Computed properties of Ir2Hg2O7 (Fd-3m)

Ir2Hg2O7 was modelled from Ru2Hg2O7 (Fd-3m) by replacing Ru by Ir.

We optimised the atoms and lattice with plane-wave PBE in Quantum ESPRESSO, keeping the symmetry. For comparison we relaxed it with the machine-learned potential MACE-MPA-0.

Computing times, on virtual CPUs of a shared server
Method | k-points | One run
PBE (Quantum ESPRESSO) | 6×6×6 | 2.4 min on 16 CPUs
r2SCAN+rVV10 (VASP) | 6×6×6 | not given
MACE-MPA-0 | n/a | under 1 s on 1 CPU
One run is the wall time to compute the 22-atom cell from scratch, at fixed geometry with those k-points, plus any analysis of its bands, orbitals and charges, which differs between methods.

The density of states is a broadened average over interpolated bands, and can be 20% or more from the value at the Fermi level itself. A review of the runs doubts the density of states, as the average over energy may be far from the value at the Fermi level itself, and can even change the other way.

The crystal is cubic, Fd-3m (No. 227, origin choice 1), with a = 10.312 Å. Its sites are O 48f (0, 0, 0.3052), 8a (0, 0, 0); Ir 16d (0.1250, 0.1250, 0.6250); Hg 16c (0.1250, 0.1250, 0.1250).

Property | Method and value
Formation energy (eV/atom) | PBE gives −0.579, MACE-MPA-0 gives −0.761
Volume per atom (Å³) | PBE gives 12.46, MACE-MPA-0 gives 12.69
Bulk modulus (GPa) | MACE-MPA-0 gives 160
Density of states within 0.4 eV of E_F (states/eV per atom) | PBE gives 0.58

It has no band gap in PBE, and the states at the Fermi level are mainly O p and Ir d.

At 0 K, MACE-MPA-0 finds no imaginary vibration at the zone centre.